Crystal record: HgSc2Se4 (P-42m)

HgSc2Se4 was built from ZnGa2Se4 (P-42m) by replacing Zn by Hg, then replacing Ga by Sc.

How was it computed?
The geometry is from HSE06 (our DFT code, 420 eV cutoff) under symmetry constraints. Values from r2SCAN (our DFT code) and the machine-learned potential PET-OMat-S follow a separate relaxation.

Computing times, on virtual CPUs of a shared AMD EPYC server
Method | k-points | One run
HSE06 (our DFT code) | 5×5×4 | 78 s on 4 CPUs
HSE06 (VASP) | 3×3×3 | not given
r2SCAN (our DFT code) | 5×5×4 | 39 s on 1 CPU
revTPSS (VASP) | 5×5×4 | not given
mBEEF (VASP) | 5×5×4 | not given
B1WC (VASP) | 3×3×3 | not given
PET-OMat-S | n/a | under 1 s on 1 CPU
One run is the wall time to compute the 7-atom cell from scratch, at fixed geometry with those k-points, plus any analysis of its bands, orbitals and charges, which differs between methods. Semilocal runs correct the energies, forces and stresses of HSE06 (VASP) and B1WC (VASP) for a coarse k-mesh, and a single run's time leaves them out.

Spin-orbit coupling is left out of the properties listed below, though the crystal holds Hg.

Where are the atoms?
Tetragonal, P-42m (No. 111), with a = 5.963 Å, c = 5.898 Å
Hg 1a (0, 0, 0)
Sc 2f (0, 1/2, 1/2)
Se 4n (0.265, 0.265, 0.250)

Sc has 4 Se at 2.58 Å; Hg has 4 Se at 2.68 Å.

What does the calculation predict?
Band gap (eV): HSE06 gives 1.89, r2SCAN gives 1.34
Formation energy (eV/atom): HSE06 gives −1.257, r2SCAN gives −1.256, PET-OMat-S gives −1.062
Volume per atom (Å³): HSE06 gives 29.96, r2SCAN gives 29.73, PET-OMat-S gives 30.55
Bulk modulus (GPa): PET-OMat-S gives 24
Harmonic-mean electron mass (m_e): r2SCAN gives 0.230
Harmonic-mean hole mass (m_e): r2SCAN gives 1.37

In HSE06 the gap is indirect; the conduction edge is mainly Hg s and Sc d. LDA in the program VASP disagrees on the volume per atom, giving 27.18 Å³. Local-orbital PBEsol in the program SIESTA disagrees on the volume per atom, giving 27.20 Å³.

What is known of its stability?
At 0 K, HSE06 finds no imaginary vibration at the zone centre, though PBEsol in our DFT code finds a vibration that is very soft or unstable.